Crystal record: Al2In2SnO8 (C2/m)

Al2In2SnO8 was built from In4SnO8 (C2/m; itself made from Ga4GeO8 by substitution) by replacing 50% of the In by Al in an ordered pattern.

We optimised the atoms and lattice with plane-wave r2SCAN in our DFT code, keeping the symmetry. We then ran the hybrid HSE06 (our DFT code) on the result. For comparison we relaxed it with PBEsol (our DFT code).

Computing times, on virtual CPUs of a shared AMD EPYC server
Method | k-points | One run
r2SCAN (our DFT code) | 8×8×8 | 2.8 min on 1 CPU
PBEsol (our DFT code) | 8×8×8 | 92 s on 1 CPU
r2SCAN (our DFT code, second run) | 8×8×8 | 1.7 min on 1 CPU
MS0 (VASP) | 8×8×8 | not given
r2SCAN0 (our DFT code) | 4×4×4 | 1.8 min on 2 CPUs
HSE06 (our DFT code) | 4×4×4 | 61 s on 2 CPUs
One run is the wall time to compute the 13-atom cell from scratch, at fixed geometry with those k-points, plus any analysis of its bands, orbitals and charges, which differs between methods.

The crystal is monoclinic, C2/m (No. 12), with a = 12.708 Å, b = 3.181 Å, c = 9.769 Å, β = 123.4°. Its sites are O 4i (0.0815, 0, 0.689), 4i (0.4594, 0, 0.102), 4i (0.3612, 0, 0.546), 4i (0.1772, 0, 0.202); Al 4i (0.4746, 0, 0.292); In 4i (0.2291, 0, 0.639); Sn 2a (0, 0, 0). Al has 4 O at 1.76 to 1.79 Å; In has 6 O at 2.08 to 2.30 Å; Sn has 6 O at 2.02 to 2.09 Å.

Property | Method and value
Band gap (eV) | r2SCAN gives 3.10, HSE06 gives 4.14, PBEsol gives 2.33
Formation energy (eV/atom) | r2SCAN gives −2.384, PBEsol gives −2.181
Volume per atom (Å³) | r2SCAN gives 12.68, PBEsol gives 12.72
Mean static permittivity | r2SCAN gives 8.3, PBEsol gives 9.0
Bulk modulus (GPa) | PBEsol gives 145
Harmonic-mean electron mass (m_e) | r2SCAN gives 0.316, PBEsol gives 0.295

In r2SCAN the gap is nearly direct; the valence edge is mainly O p. r2SCAN0 typically makes a semiconductor's gap 0.7 eV too wide. The hybrid r2SCAN0 in our DFT code disagrees on the band gap, giving 5.28 eV.

At 0 K, r2SCAN finds no imaginary vibration at the zone centre. Its r2SCAN energy of mixing from In4SnO8 and Al4SnO8 in the C2/m structure is −35 meV/atom.